Relaxed structures: In4S3Se3

One point defect at a time was put into In4S3Se3: In vacancy (site 1 of 4); In vacancy (site 3 of 4); In vacancy (site 4 of 4). The perfect cell has 30 atoms. Its lattice was held, and the atoms relaxed.

In4S3Se3 (Cm), relaxed in HSE06:
{"group": "Cm", "cell": {"a": 13.449, "b": 4.082, "c": 11.63, "beta": 114.98}, "sites": [["In", "2a", 0.154, 0, 0.0852], ["In", "2a", 0.1583, 0, 0.5813], ["In", "2a", 0.3418, 0.5, 0.4286], ["In", "2a", 0.3421, 0.5, 0.927], ["S", "2a", 0.001, 0, 0.6279], ["S", "2a", 0.1668, 0.5, 0.4564], ["S", "2a", 0.4961, 0.5, 0.1308], ["Se", "2a", 0.1531, 0.5, 0.9414], ["Se", "2a", 0.342, 0, 0.2864], ["Se", "2a", 0.3449, 0, 0.785]]}

A neutral In vacancy (site 1 of 4) in In4S3Se3 (Cm), 30-atom cell, spin-polarized, relaxed in HSE06:
29
Lattice="6.7243 -6.1234 0.0391 6.7243 6.1234 0.0391 -4.9724 0 10.5133" pbc="T T T"
S 0.938 0.348 0.393
In 8.331 -2.035 1.004
In 8.369 2.072 0.96
S 5.961 -2.084 1.4
S 5.987 2.077 1.444
Se 3.071 -4.061 3.113
Se 3.09 -0.015 3.086
Se 3.074 4.027 3.112
In 2.441 -1.936 4.595
In 9.098 -0.012 4.595
In 2.416 1.899 4.591
S 6.624 -4.092 4.918
S 6.608 -0.027 4.891
S 6.634 4.096 4.877
In -0.863 -0.013 6.138
In 5.827 2.044 6.117
In 5.853 -2.052 6.196
S 10.24 -0.031 6.714
S 3.526 2.101 6.734
S 3.532 -2.113 6.751
Se 0.708 -3.958 8.162
Se 0.639 -0.011 8.326
Se 0.597 3.931 8.363
In 7.144 0.073 9.691
Se 3.762 -4.147 9.843
In -0.137 -2.053 9.788
Se 3.984 4.006 9.791
In -0.187 1.898 9.887
Se 4.478 -0.01 10.187

A neutral In vacancy (site 1 of 4) in In4S3Se3 (Cm), 30-atom cell, spin-polarized, relaxed in PBEsol:
29
Lattice="6.5908 -6.0494 0.0775 6.5908 6.0494 0.0775 -4.8118 0 10.1677" pbc="T T T"
S 0.891 0.357 0.539
In 8.212 2.063 0.926
In 8.145 -1.999 1.029
S 5.778 -2.059 1.469
S 5.858 2.063 1.545
Se 3.138 -3.994 2.994
Se 3.172 0.029 3.014
Se 3.134 4.004 3.022
In 2.399 -1.913 4.465
In 8.933 0.022 4.524
In 2.369 1.932 4.497
S 6.434 -0.025 4.647
S 6.448 -4.028 4.712
S 6.461 4.055 4.661
In -0.808 -0.005 5.984
In 5.751 2.012 5.98
In 5.756 -2.004 6.07
S 3.433 -2.05 6.667
S 10.027 -0.041 6.678
S 3.455 2.016 6.692
Se 0.887 -3.948 7.853
Se 0.802 -0.015 8.068
Se 0.726 3.853 8.097
Se 3.937 3.917 9.339
In -0.08 -2.078 9.459
In 7.077 0.06 9.506
Se 3.71 -4.121 9.553
In -0.148 1.85 9.635
Se 4.4 -0.03 9.776

A neutral In vacancy (site 1 of 4) in In4S3Se3 (Cm), 30-atom cell, spin-polarized, relaxed in r2SCAN:
29
Lattice="6.7049 -6.1062 0.0585 6.7049 6.1062 0.0585 -4.927 0 10.385" pbc="T T T"
S 0.879 0.374 0.489
In 8.347 2.072 0.95
In 8.295 -2.018 1.018
S 5.924 -2.073 1.439
S 5.974 2.095 1.499
Se 3.115 -4.049 3.065
Se 3.158 0 3.052
Se 3.114 4.029 3.074
In 2.45 -1.932 4.54
In 2.417 1.914 4.545
In 9.092 0.001 4.582
S 6.6 -4.078 4.836
S 6.592 -0.029 4.8
S 6.615 4.093 4.791
In 5.851 -2.039 6.148
In -0.836 -0.01 6.081
In 5.827 2.038 6.054
S 3.524 -2.097 6.716
S 10.224 -0.04 6.714
S 3.524 2.06 6.71
Se 0.762 -3.968 8.046
Se 0.706 -0.011 8.24
Se 0.633 3.905 8.276
In 7.141 0.067 9.64
Se 4.006 3.99 9.649
In -0.107 -2.07 9.676
Se 3.765 -4.157 9.766
In -0.17 1.875 9.817
Se 4.459 -0.017 10.026

A neutral In vacancy (site 3 of 4) in In4S3Se3 (Cm), 30-atom cell, spin-polarized, relaxed in HSE06:
29
Lattice="6.7243 -6.1234 0.0391 6.7243 6.1234 0.0391 -4.9724 0 10.5133" pbc="T T T"
In 8.416 -1.899 1.094
S 5.953 -1.402 1.079
S 5.953 1.402 1.079
In 8.416 1.899 1.094
In 1.579 0 1.169
S 12.644 0 1.488
Se 3.322 -4.094 3.111
Se 3.213 0 3.149
Se 3.322 4.094 3.111
In 2.443 -2.064 4.634
In 2.443 2.064 4.634
S 6.759 -4.006 4.692
S 6.759 4.006 4.692
In 9.764 0 4.835
S 7.226 0 5.076
In 6.116 -2.081 5.998
In 6.116 2.081 5.998
S 3.79 -2.002 6.63
S 3.79 2.002 6.63
S -2.777 0 7.155
Se -0.581 0 7.597
Se 0.729 -4.012 8.304
Se 0.729 4.012 8.304
In -0.303 -1.972 9.506
In -0.303 1.972 9.506
In 6.757 0 9.778
Se 4.14 0 9.937
Se 3.888 -4.037 10.17
Se 3.888 4.037 10.17

A neutral In vacancy (site 3 of 4) in In4S3Se3 (Cm), 30-atom cell, spin-polarized, relaxed in PBEsol:
29
Lattice="6.5908 -6.0494 0.0775 6.5908 6.0494 0.0775 -4.8118 0 10.1677" pbc="T T T"
In 8.249 -1.89 1.141
In 1.566 0 1.111
In 8.249 1.89 1.141
S 5.796 -1.422 1.21
S 5.796 1.422 1.21
S 12.366 0 1.598
Se 3.388 -4.009 3.028
Se 3.388 4.009 3.028
Se 3.235 0 3.071
S 6.559 -3.98 4.527
In 2.385 -2.037 4.532
In 2.385 2.037 4.532
S 6.559 3.98 4.527
S 7.064 0 4.816
In 9.624 0 4.752
In 5.982 -2.041 5.866
In 5.982 2.041 5.866
S 3.671 -1.965 6.577
S 3.671 1.965 6.577
S -2.652 0 6.977
Se -0.43 0 7.282
Se 0.882 -3.982 8.009
Se 0.882 3.982 8.009
In -0.175 -1.942 9.226
In -0.175 1.942 9.226
In 6.669 0 9.526
Se 4.059 0 9.588
Se 3.846 -3.976 9.783
Se 3.846 3.976 9.783

A neutral In vacancy (site 3 of 4) in In4S3Se3 (Cm), 30-atom cell, spin-polarized, relaxed in r2SCAN:
29
Lattice="6.7049 -6.1062 0.0585 6.7049 6.1062 0.0585 -4.927 0 10.385" pbc="T T T"
In 8.39 -1.901 1.132
In 8.39 1.901 1.132
S 5.922 -1.436 1.151
In 1.582 0 1.155
S 5.922 1.436 1.151
S 12.603 0 1.53
Se 3.364 -4.064 3.086
Se 3.23 0 3.134
Se 3.364 4.064 3.086
S 6.715 -3.993 4.604
In 2.426 -2.058 4.609
In 2.426 2.058 4.609
S 6.715 3.993 4.604
In 9.774 0 4.812
S 7.207 0 4.972
In 6.085 -2.068 5.938
In 6.085 2.068 5.938
S 3.763 -1.999 6.62
S 3.763 1.999 6.62
S -2.717 0 7.085
Se -0.505 0 7.49
Se 0.784 -4.009 8.183
Se 0.784 4.009 8.183
In -0.243 -1.971 9.413
In -0.243 1.971 9.413
In 6.76 0 9.685
Se 4.138 0 9.827
Se 3.91 -4.019 10.044
Se 3.91 4.019 10.044

A neutral In vacancy (site 4 of 4) in In4S3Se3 (Cm), 30-atom cell, spin-polarized, relaxed in HSE06:
29
Lattice="6.7243 -6.1234 0.0391 6.7243 6.1234 0.0391 -4.9724 0 10.5133" pbc="T T T"
In 1.489 -0.11 0.348
In 8.343 -1.973 1.029
In 8.396 1.898 1.05
S 6.046 -2.526 1.509
S 6.093 2.391 1.613
Se 2.649 0.02 2.813
Se 3.165 4.124 3.122
Se 3.189 -4.072 3.163
In 2.435 -1.973 4.531
In 2.413 2.055 4.5
In 9.222 0.023 4.709
S 6.723 0.059 4.948
S -0.052 -1.934 4.953
S -0.025 2.157 5.146
In 5.95 2.119 6.253
In 5.948 -1.852 6.362
In -0.742 0.056 6.375
S 3.589 1.898 6.596
S 3.57 -1.918 6.672
S -3.109 -0.032 6.758
Se 0.928 -4.022 8.197
Se 0.793 0.022 8.503
Se 0.968 4.136 8.487
Se 4.175 -3.987 9.935
In 0.098 -2.156 9.859
Se 4.221 3.843 9.895
S 7.549 -0.309 9.994
In 0.046 2.045 10.019
Se 4.044 -0.039 10.069

A neutral In vacancy (site 4 of 4) in In4S3Se3 (Cm), 30-atom cell, spin-polarized, relaxed in PBEsol:
29
Lattice="6.5908 -6.0494 0.0775 6.5908 6.0494 0.0775 -4.8118 0 10.1677" pbc="T T T"
In 1.428 -0.117 0.379
In 8.228 -1.972 1.032
In 8.3 1.89 1.046
S 5.93 -2.488 1.576
S 6.003 2.325 1.704
Se 2.756 0.027 2.724
Se 3.231 4.077 3.038
Se 3.257 -4.027 3.091
In 2.366 -1.953 4.421
In 2.36 2.04 4.406
In 9.006 0.02 4.637
S -0.128 -1.888 4.672
S 6.505 0.051 4.758
S 6.491 -3.895 4.982
In 5.847 2.119 6.124
In -0.72 0.059 6.204
In 5.816 -1.821 6.288
S 3.483 1.868 6.539
S 3.413 -1.875 6.62
S 3.503 5.995 6.711
Se 1.09 -3.959 7.88
Se 0.978 0.035 8.199
Se 1.059 4.092 8.247
Se 4.15 -3.952 9.549
In 0.217 -2.132 9.537
Se 4.208 3.804 9.505
Se 4.034 -0.047 9.661
In 0.135 1.987 9.746
S 7.381 -0.319 9.831

A neutral In vacancy (site 4 of 4) in In4S3Se3 (Cm), 30-atom cell, spin-polarized, relaxed in r2SCAN:
29
Lattice="6.7049 -6.1062 0.0585 6.7049 6.1062 0.0585 -4.927 0 10.385" pbc="T T T"
In 1.481 -0.111 0.371
In 8.35 -1.971 1.021
In 8.409 1.894 1.045
S 6.051 -2.517 1.539
S 6.102 2.346 1.659
Se 2.715 0.028 2.786
Se 3.227 -4.065 3.138
Se 3.203 4.121 3.088
In 2.428 -1.967 4.495
In 2.407 2.061 4.468
In 9.177 0.024 4.693
S -0.072 -1.915 4.841
S 6.668 0.057 4.875
S 6.658 -3.935 5.119
In 5.929 2.129 6.202
In 5.918 -1.833 6.346
In -0.744 0.064 6.302
S 3.566 1.901 6.58
S 3.53 -1.915 6.66
S -3.112 -0.048 6.709
Se 0.971 -4.017 8.08
Se 0.853 0.025 8.385
Se 0.995 4.132 8.413
In 0.157 -2.155 9.746
Se 4.205 -3.985 9.798
Se 4.257 3.841 9.766
Se 4.078 -0.04 9.906
In 0.09 2.019 9.931
S 7.531 -0.328 9.986
